Relaxed structures: V2WC3

Films of V2WC3 with (10-10) faces were cut to different thicknesses. Each has the bulk's composition, and bare surfaces. Indices refer to the conventional cell of the ordered crystal (P-62c). On the hexagonal axes of the simpler crystal in which V and W aren't told apart, (10-10) is of the type {11-20}. The in-plane lattice was held at the bulk's, and all atoms relaxed.

V2WC3 (P-62c), relaxed in PBEsol (VASP):
{"group": "P-62c", "cell": {"a": 4.916, "c": 5.437}, "sites": [["C", "6g", 0, 0.6702, 0], ["V", "2b", 0, 0, 0.25], ["V", "2d", "1/3", "2/3", 0.75], ["W", "2c", "1/3", "2/3", 0.25]]}

The (10-10) surface of V2WC3 (P-62c), 4.3 Å film, relaxed in PBEsol (VASP):
12
Lattice="4.916 0 0 0 5.4374 0 0 0 15.8382" pbc="T T F"
W 2.57 1.359 6.607
V 2.612 4.078 6.639
C 3.993 2.736 6.698
C 3.993 5.42 6.698
C 1.594 0 7.919
V 4.903 1.359 7.93
C 1.594 2.719 7.919
V 4.903 4.078 7.908
C 3.993 0.018 9.14
C 3.993 2.701 9.14
V 2.612 1.359 9.199
W 2.57 4.078 9.232

The (10-10) surface of V2WC3 (P-62c), 8.5 Å film, relaxed in PBEsol (VASP):
24
Lattice="4.916 0 0 0 5.4374 0 0 0 20.0956" pbc="T T F"
W 2.581 1.359 6.617
V 2.651 4.078 6.59
C 3.987 2.738 6.766
C 3.987 5.419 6.766
V 4.909 1.359 7.935
C 1.614 2.736 7.855
V 4.902 4.078 7.93
C 1.614 5.42 7.855
C 4.098 0 9.335
V 2.449 1.359 9.344
C 4.098 2.718 9.335
W 2.438 4.078 9.338
C 1.64 0 10.76
W 4.896 1.359 10.757
C 1.64 2.719 10.76
V 4.907 4.078 10.752
C 4.072 0.017 12.241
V 2.444 1.359 12.165
C 4.072 2.701 12.241
V 2.451 4.078 12.161
C 1.529 0.019 13.33
C 1.529 2.7 13.33
V 0.193 1.359 13.505
W 0.123 4.078 13.478

The (10-10) surface of V2WC3 (P-62c), 12.8 Å film, relaxed in PBEsol (VASP):
36
Lattice="4.916 0 0 0 5.4374 0 0 0 24.353" pbc="T T F"
W 2.582 1.359 6.616
V 2.647 4.078 6.598
C 3.989 2.737 6.759
C 3.989 5.42 6.759
V 4.905 1.359 7.933
C 1.614 2.735 7.863
V 4.903 4.078 7.923
C 1.614 5.421 7.863
V 2.459 1.359 9.338
C 4.104 2.72 9.332
W 2.447 4.078 9.339
C 4.104 5.436 9.332
C 1.642 0 10.77
W 4.914 1.359 10.758
C 1.642 2.719 10.77
V 4.901 4.078 10.755
C 4.076 0 12.176
V 2.459 1.359 12.178
C 4.076 2.719 12.176
V 2.459 4.078 12.175
C 1.642 0 13.583
V 4.901 1.359 13.598
C 1.642 2.719 13.583
W 4.914 4.078 13.595
C 4.104 0.001 15.021
W 2.447 1.359 15.014
C 4.104 2.718 15.021
V 2.459 4.078 15.015
V 4.903 1.359 16.43
V 4.905 4.078 16.42
C 1.614 0.016 16.49
C 1.614 2.703 16.49
C 3.989 0.018 17.594
C 3.989 2.701 17.594
W 2.582 4.078 17.737
V 2.647 1.359 17.755
